Cu7Zn (P2/m)

Cu7Zn was derived from Cu7Al (P2/m; itself made from Cu by substitution) by replacing Al by Zn.

The geometry is from PBE (VASP, 500 eV cutoff) under symmetry constraints. Values from the machine-learned potential PET-OMAD-S follow a separate relaxation.

Computing times, on virtual CPUs of a shared server
Method | k-points | One run
PBE (VASP) | 8×13×4 | 2.9 min on 2 CPUs
PET-OMAD-S | n/a | under 1 s on 1 CPU
One run is the wall time to compute the 8-atom cell from scratch, at fixed geometry with those k-points, plus any analysis of its bands, orbitals and charges, which differs between methods.

The density of states is a broadened average over interpolated bands, and can be 20% or more from the value at the Fermi level itself.

Property | Method and value
Formation energy (eV/atom) | PBE gives −0.024, PET-OMAD-S gives −0.029
Volume per atom (Å³) | PBE gives 12.25, PET-OMAD-S gives 11.56
Bulk modulus (GPa) | PET-OMAD-S gives 145
Density of states at E_F (states/eV per atom) | PBE gives 0.28

It has no band gap in PBE, and the states at the Fermi level are mainly Cu d and Cu p. The tight-binding model GFN1-xTB disagrees on the volume per atom, giving 14.65 Å³.

At 0 K, PET-OMAD-S finds no imaginary vibration in a supercell of 64 atoms.

The crystal is monoclinic (P2/m). Its primitive cell in JSON:
{"lattice_angstrom": [[4.466, 0.0, -0.009], [0.0, 2.6022, 0.0], [-1.5056, 0.0, 8.4388]], "species": ["Zn", "Cu", "Cu", "Cu", "Cu", "Cu", "Cu", "Cu"], "fractional": [[0.5, 0.0, 0.0], [0.7508, 0.0, 0.7478], [0.7519, 0.5, 0.2531], [0.2492, 0.0, 0.2522], [0.5, 0.5, 0.5], [0.0, 0.0, 0.5], [0.2481, 0.5, 0.7469], [0.0, 0.5, 0.0]]}